Relaxed structures: LaBiAl2O6

Biaxial strain was applied to LaBiAl2O6 in the (0001) plane. Positive strain is tensile. The atoms and the rest of the lattice relaxed, so that the only stress is the imposed one.

LaBiAl2O6 (R32), -1.5% biaxial strain in the (0001) plane, relaxed in PBE (VASP):
{"group": "R32", "cell": {"a": 5.331, "c": 13.241}, "sites": [["Al", "6c", 0, 0, 0.2497], ["Bi", "3a", 0, 0, 0], ["La", "3b", 0, 0, 0.5], ["O", "9d", 0, 0.4502, 0], ["O", "9e", 0, 0.5419, 0.5]]}

LaBiAl2O6 (R32), -0.75% biaxial strain in the (0001) plane, relaxed in PBE (VASP):
{"group": "R32", "cell": {"a": 5.372, "c": 13.19}, "sites": [["Al", "6c", 0, 0, 0.2497], ["Bi", "3a", 0, 0, 0], ["La", "3b", 0, 0, 0.5], ["O", "9d", 0, 0.4481, 0], ["O", "9e", 0, 0.5443, 0.5]]}

LaBiAl2O6 (R32), +0.75% biaxial strain in the (0001) plane, relaxed in PBE (VASP):
{"group": "R32", "cell": {"a": 5.453, "c": 13.095}, "sites": [["Al", "6c", 0, 0, 0.2495], ["Bi", "3a", 0, 0, 0], ["La", "3b", 0, 0, 0.5], ["O", "9d", 0, 0.4443, 0], ["O", "9e", 0, 0.5487, 0.5]]}

LaBiAl2O6 (R32), +1.5% biaxial strain in the (0001) plane, relaxed in PBE (VASP):
{"group": "R32", "cell": {"a": 5.494, "c": 13.049}, "sites": [["Al", "6c", 0, 0, 0.2494], ["Bi", "3a", 0, 0, 0], ["La", "3b", 0, 0, 0.5], ["O", "9d", 0, 0.4426, 0], ["O", "9e", 0, 0.5507, 0.5]]}

LaBiAl2O6 (R32), +1.5% biaxial strain in the (0001) plane, other dimensions held, relaxed in PBE (VASP):
{"group": "R32", "cell": {"a": 5.494, "c": 13.142}, "sites": [["Al", "6c", 0, 0, 0.2495], ["Bi", "3a", 0, 0, 0], ["La", "3b", 0, 0, 0.5], ["O", "9d", 0, 0.4424, 0], ["O", "9e", 0, 0.5508, 0.5]]}
